Relaxed structures: CoPd3

One point defect at a time was put into CoPd3: Co-on-Pd antisite; Co vacancy; Pd-on-Co antisite. The perfect cell has 32 atoms. Its lattice was held, and the atoms relaxed.

A neutral Co-on-Pd antisite in CoPd3 (Pm-3m), 32-atom cell, spin-polarized, relaxed in PBE (VASP):
{"group": "P4/mmm", "cell": {"a": 7.727, "c": 7.727}, "sites": [["Co", "1a", 0, 0, 0], ["Co", "4j", 0.2465, 0.2465, 0], ["Co", "4k", 0.2492, 0.2492, 0.5], ["Pd", "1b", 0, 0, 0.5], ["Pd", "1c", 0.5, 0.5, 0], ["Pd", "1d", 0.5, 0.5, 0.5], ["Pd", "2e", 0, 0.5, 0.5], ["Pd", "2f", 0, 0.5, 0], ["Pd", "8s", 0, 0.2467, 0.2442], ["Pd", "8t", 0.2494, 0.5, 0.2501]]}

A neutral Co vacancy in CoPd3 (Pm-3m), 32-atom cell, spin-polarized, relaxed in PBE (VASP):
{"group": "Pm-3m", "cell": {"a": 7.727}, "sites": [["Co", "1b", 0.5, 0.5, 0.5], ["Co", "3c", 0, 0.5, 0.5], ["Co", "3d", 0, 0, 0.5], ["Pd", "12i", 0, 0.2501, 0.2501], ["Pd", "12j", 0.2497, 0.2497, 0.5]]}

A neutral Pd-on-Co antisite in CoPd3 (Pm-3m), 32-atom cell, spin-polarized, relaxed in PBE (VASP):
{"group": "Pm-3m", "cell": {"a": 7.727}, "sites": [["Co", "1b", 0.5, 0.5, 0.5], ["Co", "3c", 0, 0.5, 0.5], ["Co", "3d", 0, 0, 0.5], ["Pd", "1a", 0, 0, 0], ["Pd", "12i", 0, 0.2537, 0.2537], ["Pd", "12j", 0.2508, 0.2508, 0.5]]}
